Computed properties of VRuTaO6 (P42nm)

VRuTaO6 was built from VTiTaO6 (P42nm) by replacing Ti by Ru.

Structure relaxed by r2SCAN in our DFT code. Relaxed separately: PBEsol (our DFT code) and the machine-learned potential MACE-MPA-0.

Computing times, on virtual CPUs of a shared Intel Xeon server
Method | k-points | One run
r2SCAN (our DFT code) | 7×7×4 | 2.9 min on 6 CPUs
r2SCAN (VASP) | 7×7×4 | not given
PBEsol (our DFT code) | 7×7×4 | 2.9 min on 4 CPUs
r2SCAN+rVV10 (our DFT code) | 7×7×4 | 3.3 min on 2 CPUs
MS0 (VASP) | 7×7×4 | not given
LC-ωPBE (VASP) | 4×4×2 | not given
HSE06 (VASP) | 4×4×2 | not given
MACE-MPA-0 | n/a | 1.9 s on 1 CPU
One run is the wall time to compute the 18-atom cell from scratch, at fixed geometry with those k-points, plus any analysis of its bands, orbitals and charges, which differs between methods.

r2SCAN often misses the gap of magnetic compounds like this one. The spins were started parallel, and another order may lie lower.

Property | Method and value
Formation energy (eV/atom) | PBEsol gives −2.174
Spin moment per atom (μB) | PBEsol gives 0.01
Volume per atom (Å³) | PBEsol gives 10.53, MACE-MPA-0 gives 11.25
Bulk modulus (GPa) | MACE-MPA-0 gives 198

r2SCAN+rVV10 in our DFT code disagrees on the spin moment per atom, giving 0.21 μB. The hybrid LC-ωPBE in our DFT code has no result, as its electronic state failed the program's own checks. The hybrid HSE06 in our DFT code has no result, as its electronic state failed the program's own checks.

At 0 K, MACE-MPA-0 finds no imaginary vibration in a supercell of 72 atoms.

The crystal is tetragonal (P42nm). Its primitive cell in fractional coordinates:
a, b, c = 4.698, 4.698, 8.743 Å; α, β, γ = 90°, 90°, 90°
O 0.212 0.212 0.1741
O 0.288 0.712 0.6741
O 0.788 0.788 0.1741
O 0.712 0.288 0.6741
O 0.2014 0.2014 0.8308
O 0.2986 0.7014 0.3308
O 0.7986 0.7986 0.8308
O 0.7014 0.2986 0.3308
O 0.1953 0.1953 0.5097
O 0.3047 0.6953 0.0097
O 0.8047 0.8047 0.5097
O 0.6953 0.3047 0.0097
Ru 0 0 0.0049
Ru 0.5 0.5 0.5049
V 0 0 0.6677
V 0.5 0.5 0.1677
Ta 0 0 0.3251
Ta 0.5 0.5 0.8251